Crystal record: Ge3Pb3C2 (Cm)

This crystal was modelled from Ge3Si3C2 (Cm; itself made from Ge by substitution) by replacing Si by Pb.

Structure relaxed by r2SCAN in our DFT code. Relaxed separately: the hybrid HSE06 (our DFT code), PBEsol (our DFT code) and the hybrid HSE03+SOC (our DFT code).

Computing times, on virtual CPUs of a shared AMD EPYC server
Method | k-points | One run
r2SCAN (our DFT code) | 12×12×6 | 3.5 min on 2 CPUs
PBEsol (our DFT code) | 12×12×6 | 3.4 min on 1 CPU
MS0 (VASP) | 12×12×6 | not given
r2SCAN+SOC (our DFT code) | 12×12×6 | 1.9 min on 8 CPUs
HSE06 (our DFT code) | 10×10×5 | 1.8 min on 12 CPUs
HSE03+SOC (our DFT code) | 10×10×5 | 10 min on 16 CPUs
One run is the wall time to compute the 8-atom cell from scratch, at fixed geometry with those k-points, plus any analysis of its bands, orbitals and charges, which differs between methods.

An atom moved by 1.3 Å as the cell relaxed, so its bonds may not be those that it was built with. The cell's proportions changed by 65% as it relaxed. The formation energy's elemental references include diamond-cubic C. HSE06 tends to make a metal's bands too wide and its moments too large, so a GGA is often nearer to measurement. HSE03+SOC tends to make a metal's bands too wide and its moments too large, so a GGA is often nearer to measurement. HSE03 is the screened hybrid HSE with about the range that was first printed for it, which is shorter than HSE06's. The density of states is a broadened average over interpolated bands, and can be 20% or more from the value at the Fermi level itself.

The crystal is monoclinic, Cm (No. 8), with a = 11.911 Å, b = 3.431 Å, c = 9.626 Å, β = 117.3°. Its sites are C 2a (0.9888, 0, 0.066), 2a (0.7496, 0, 0.225); Pb 2a (0.3394, 0, 0.394), 2a (0.9979, 0, 0.824), 2a (0.7739, 0, 0.002); Ge 2a (0.5713, 0, 0.175), 2a (0.5850, 0, 0.445), 2a (0.2440, 0, 0.618).

Method | Formation energy (eV/atom) | Volume per atom (Å³) | Density of states at E_F (states/eV per atom) | Highest phonon at Γ (cm⁻¹)
r2SCAN | 0.685 | 21.85 | 0.27 | 625
HSE06 | 0.767 | 21.81 | 0.17 | n/a
PBEsol | 0.708 | 20.87 | 0.35 | 616
HSE03+SOC | n/a | 21.81 | 0.21 | n/a

It has no band gap in r2SCAN, and the states at the Fermi level are mainly Pb p, Ge p and C p. It has none in HSE06 or HSE03+SOC either. Local-orbital BLYP in the program SIESTA disagrees on the volume per atom, giving 26.46 Å³.

At 0 K, r2SCAN finds no imaginary vibration at the zone centre, though PBEsol finds almost no stiffness against one strain. In r2SCAN it is unstable against its elements.